MgCo3Al8O16 (P-4m2)

The starting structure is that of Co3ZnFe8O16 (P-4m2), with Zn replaced by Mg, and Fe replaced by Al.

VASP relaxed the atoms and the lattice in PBE+U, with PBE PAW potentials (O, Mg, Al, Co), a 520 eV cutoff, Gaussian smearing of 0.05 eV, U = 3.32 eV on Co d and 4×4×3 k-points along the computed cell's own vectors. r2SCAN was run once at that geometry, with no U, from the same starting spins. The spins are collinear and spin–orbit coupling is left out, so no moment has an orbital part. An atom's moment is the part within a sphere round it, so the atoms' moments needn't add up to the cell's. In a test, such moments on V to Ni lay typically 0.2 to 0.4 μB from measured ordered moments. In a test, a search of spin orders like the one below ended with antiparallel spins for three in four known antiferromagnets, and with parallel ones for seven in eight ferromagnets.

Computing times, on virtual CPUs of a shared server
Method | k-points | Work | Runs | Total CPU time
PBE+U (VASP) | 4×4×3 | 1 cell of 28 atoms, relaxed | 6 | 90 min
r2SCAN (VASP) | 4×4×3 | 1 cell of 28 atoms, fixed geometry | 1 | 40 min
A total includes any relaxation, mostly from another method's geometry, and further runs for band edges, spin states, other properties or references, whose cells and meshes can differ.

The PBE+U formation energy is against the pure elements, each relaxed by the same method but with no U on Co. It includes the fitted corrections of Wang et al. (2021) that the Materials Project uses: −0.687 eV for each O and −1.638 eV for each Co. In a test on known compounds, such values lay typically 0.05 eV per atom from measured enthalpies, and over 0.18 in one case of ten. It doesn't show whether the crystal is stable against other compounds.

The crystal is tetragonal, P-4m2 (No. 115), with a = 5.782 Å, c = 8.175 Å. These and the sites are of the conventional cell, and the computed one has 28 atoms.

Element | Site | Position | Spin moment in PBE+U (μB) | Spin moment in r2SCAN (μB)
O | 4k | 0.2789, 1/2, 0.3894 | 0.04 | 0.06
O | 4j | 0, 0.2215, 0.1107 | 0.04 | 0.05
O | 4k | 1/2, 0.2227, 0.1387 | 0.00 | 0.00
O | 4j | 0.2787, 0, 0.3607 | −0.04 | −0.05
Mg | 1b | 1/2, 1/2, 0 | 0.00 | 0.00
Al | 4k | 1/2, 0.2498, 0.3746 | 0.00 | 0.00
Al | 4j | 0.2509, 0, 0.1251 | 0.00 | 0.00
Co | 1d | 0, 0, 1/2 | −2.70 | −2.64
Co | 2g | 0, 1/2, 0.2509 | 2.70 | 2.65

Net spin moment of the 28-atom cell: PBE+U gives 3.00 μB, r2SCAN gives 3.00 μB
Formation energy: PBE+U gives −3.001 eV/atom
Volume: PBE+U gives 9.76 Å³ per atom

In PBE+U the state given has antiparallel spins that don't cancel, and a gap at the computed k-points. Its spins started with sizes of 4 μB on Co. The crystal was first relaxed from a start with parallel spins, and two other patterns of signs were then tried at that geometry. The lower lay 6 meV per atom of Co below the first state, so it was relaxed in its turn and is the one given. The first had parallel spins, with a net moment of 9.00 μB for this cell. So small a difference leaves the true order open. The relaxation kept the symmetry of the atoms and their starting spins. Any distortions of under 0.02 Å were then averaged out.